Computed properties of Mg2CdCaS4 (Cm)

Mg2CdCaS4 was built from Mg2CdZnS4 (Cm; itself made from ZnS by substitution) by replacing Zn by Ca.

We optimised the atoms and lattice with plane-wave PBEsol in VASP, keeping the symmetry. We then ran the hybrid HSE06@PBE (GPAW) and r2SCAN (VASP) on the result. For comparison we relaxed it with the machine-learned potential PET-MAD-S 1.6.

Computing times, on virtual CPUs of a shared server
Method | k-points | One run
PBEsol (VASP) | 7×4×7 | not given
r2SCAN (VASP) | 7×4×7 | not given
HSE06@PBE (GPAW) | 4×3×4 | 7.5 min on 4 CPUs
PET-MAD-S 1.6 | n/a | under 1 s on 1 CPU
One run is the wall time to compute the 8-atom cell from scratch, at fixed geometry with those k-points, plus any analysis of its bands, orbitals and charges, which differs between methods.

The formation energy's elemental references include the S8 molecule.

The crystal is monoclinic (Cm). Its primitive cell in POSCAR format:
Mg2CdCaS4
1.0
0 4.1515 0
-3.3185 0 6.3341
7.582 -2.0757 -0.0113
Mg S Ca Cd
2 4 1 1
Direct
0.5044 0.1744 0.0088
0.9926 0.658 0.9851
0.687 0.3647 0.374
0.442 0.7804 0.8839
0.1734 0.8295 0.3468
0.9496 0.2792 0.8993
0.7499 0.0756 0.4998
0.2511 0.5882 0.5023

Ca has 4 S at 2.62 to 2.68 Å; Mg has 4 S at 2.43 to 2.52 Å; Cd has 4 S at 2.50 to 2.56 Å.

At 0 K, PBEsol finds no imaginary vibration at the zone centre.

Property | Method and value
Band gap (eV) | PBEsol gives 2.46, HSE06@PBE gives 3.54, r2SCAN gives 3.11
Formation energy (eV/atom) | PBEsol gives −1.311, PET-MAD-S 1.6 gives −1.564
Volume per atom (Å³) | PBEsol gives 24.90, PET-MAD-S 1.6 gives 25.33
Mean static permittivity | PBEsol gives 7.4
Bulk modulus (GPa) | PBEsol gives 52, PET-MAD-S 1.6 gives 53
Harmonic-mean electron mass (m_e) | PBEsol gives 0.251, r2SCAN gives 0.278

In PBEsol the gap is indirect; the valence edge is mainly S p; the conduction edge is mainly S s and Cd s.